Hexagonal TaRuGe from first principles

TaRuGe was derived from NbRuGe (P-6m2) by replacing Nb by Ta.

Method
The geometry is from r2SCAN (our DFT code, 500 eV cutoff) under symmetry constraints. Values from the hybrid HSE06 (our DFT code) follow a separate relaxation.

Computing times, on virtual CPUs of a shared AMD EPYC server
Method | k-points | One run
r2SCAN (our DFT code) | 10×10×13 | 31 s on 1 CPU
SCAN (GPAW) | 10×10×13 | not given
HSE06 (our DFT code) | 8×8×11 | 44 s on 2 CPUs
HSE12s (our DFT code) | 8×8×11 | 53 s on 2 CPUs
PBEsol+DMFT (w2dynamics) | 22×18×18 | not given
One run is the wall time to compute the 3-atom cell from scratch, at fixed geometry with those k-points, plus any analysis of its bands, orbitals and charges, which differs between methods. DMFT's k-points and times are for primitive cells, which can have fewer atoms, and one run covers its bands and all the iterations of its loop.

The plasma energy is the unscreened one, from the bands' slopes on the Fermi surface, which was sampled on a fine grid of its own, and not on the k-mesh. It is not the plasmon's energy, which is shifted by transitions between bands. Among metals that have been measured, Drude fits to optical data mostly come within 10% of such values for simple and noble metals. They are up to about 40% lower for transition metals and their compounds, and lower still for strongly correlated ones. The mean over directions is a root mean square. Spin-orbit coupling can matter with Ta: in tests on metals with 5d elements, it lowered the plasma energy by 5% typically and 17% at most. The resistivity is only the part that phonons cause in a perfect, ordered crystal, by the Boltzmann equation with harmonic phonons and no thermal expansion. In tests, half of 74 compounds measured 1.1 to 2 times r2SCAN's value, or 1.2 to 2.1 times PBEsol's, in part from their defects. A quarter measured more, carbides often several times as much, and a few about a third less than was computed. Spin-orbit coupling is left out, and can matter with Ta: in tests with Ta, W, Re, Ir and Pt, leaving it out put the resistivity 4 to 36% low. The mean over directions is the inverse of the mean conductivity, and is near a polycrystal's value. HSE06 tends to make a metal's bands too wide and its moments too large, so a GGA is often nearer to measurement.

Properties
Method | Formation energy (eV/atom) | Volume per atom (Å³) | Resistivity from phonons at 300 K (mean over directions), in μΩ cm | Drude plasma energy (mean over directions), in eV
r2SCAN | −0.362 | 15.26 | 29.1 | 5.81
HSE06 | −0.489 | 15.13 | n/a | n/a

It has no band gap in r2SCAN, and the states at the Fermi level are mainly Ta d and Ru d. It has none in HSE06 or HSE12s either. Dynamical mean-field theory (PBEsol+DMFT in w2dynamics; U = 4.7 eV and J = 0.62 eV on Ru d) describes the paramagnet at 600 K. Such results depend on U and J. The paramagnet is a Fermi liquid. It has a mass enhancement of 1.1 and no large unscreened d moment.

Stability
At 0 K, r2SCAN finds no imaginary vibration in a supercell of 192 atoms.

Structure
The crystal is hexagonal (P-6m2). Its primitive cell in JSON:
{"lattice_angstrom": [[4.2642, 0.0, 0.0], [-2.1321, 3.6929, 0.0], [0.0, 0.0, 2.9063]], "species": ["Ge", "Ta", "Ru"], "fractional": [[0.6667, 0.3333, 0.5], [0.0, 0.0, 0.0], [0.3333, 0.6667, 0.5]]}